Crystal record: Nb2MoRuN4 (P3m1)

This crystal was modelled from W2MoRuN4 (P3m1; itself made from MoN by substitution) by replacing W by Nb.

The geometry is from PBEsol (420 eV cutoff) under symmetry constraints. Values from the machine-learned potential PET-OMat-S follow a separate relaxation.

Computing times, on virtual CPUs of a shared Intel Xeon (Granite Rapids) server
Method | k-points | One run
PBEsol | 15×15×3 | 99 s on 1 CPU
r2SCAN | 15×15×3 | 3 min on 1 CPU
PET-OMat-S | n/a | under 1 s on 1 CPU
One run is the wall time to compute the 8-atom cell from scratch, at fixed geometry with those k-points, plus any analysis of its bands, orbitals and charges, which differs between methods.

A machine-learned potential finds that this structure, once disturbed, distorts and gains at least 45 meV per atom. The density of states is a broadened average over interpolated bands, and can be 20% or more from the value at the Fermi level itself.

Property | Method and value
Formation energy (eV/atom) | PBEsol gives −0.540, PET-OMat-S gives −0.422
Volume per atom (Å³) | PBEsol gives 10.29, PET-OMat-S gives 10.83
Density of states at E_F (states/eV per atom) | PBEsol gives 0.66

It has no band gap in PBEsol.

At 0 K, PET-OMat-S finds it unstable, with imaginary vibration at the zone centre (down to 105i cm⁻¹).

data_Nb2MoRuN4
_symmetry_space_group_name_H-M 'P3m1'
_symmetry_Int_Tables_number 156
_cell_length_a 2.903
_cell_length_b 2.903
_cell_length_c 11.286
_cell_angle_alpha 90
_cell_angle_beta 90
_cell_angle_gamma 120
loop_
_atom_site_label
_atom_site_fract_x
_atom_site_fract_y
_atom_site_fract_z
N1 0.3333 0.6667 0.3694
N2 0.6667 0.3333 0.6273
N3 0.6667 0.3333 0.8747
N4 0.3333 0.6667 0.113
Mo1 0 0 0.0058
Ru1 0 0 0.2584
Nb1 0 0 0.7537
Nb2 0 0 0.4977